Hexagonal MgAl3B8 from first principles

The starting structure is that of AlB2 (P6/mmm), with 1/4 of the Al replaced by Mg in one ordered arrangement.

How was it computed?
PBE: plane-wave DFT (GPAW), gave the structure
PET-MAD-S 1.6: machine-learned potential, relaxed for itself

Computing times, on virtual CPUs of a shared server
Method | k-points | One run
PBE (GPAW) | 12×12×3 | 2.5 min on 2 CPUs
r2SCAN (Quantum ESPRESSO) | 12×12×3 | not given
PET-MAD-S 1.6 | n/a | under 1 s on 1 CPU
One run is the wall time to compute the 12-atom cell from scratch, at fixed geometry with those k-points, plus any analysis of its bands, orbitals and charges, which differs between methods.

The density of states is a broadened average over interpolated bands, and can be 20% or more from the value at the Fermi level itself. The orbitals' densities at the program's own Fermi level add up to more than the PBE density of states. Two such values in three are over 10% too low, and some by half.

Where are the atoms?
The crystal is hexagonal (P6/mmm). Its primitive cell in POSCAR format:
MgAl3B8
1.0
3.0264 0 0
-1.5132 2.6209 0
0 0 13.3037
B Mg Al
8 1 3
Direct
0.6667 0.3333 0.8655
0.3333 0.6667 0.8655
0.6667 0.3333 0.1345
0.3333 0.6667 0.1345
0.6667 0.3333 0.3769
0.3333 0.6667 0.3769
0.6667 0.3333 0.6231
0.3333 0.6667 0.6231
0 0 0
0 0 0.7496
0 0 0.2504
0 0 0.5

What is known of its stability?
At 0 K, PBE in the program VASP finds no imaginary vibration at the zone centre.

What does the calculation predict?
Formation energy (eV/atom): PBE gives −0.096, PET-MAD-S 1.6 gives −0.116
Bulk modulus (GPa): PET-MAD-S 1.6 gives 172
Density of states within 0.4 eV of E_F (states/eV per atom): PBE gives 0.11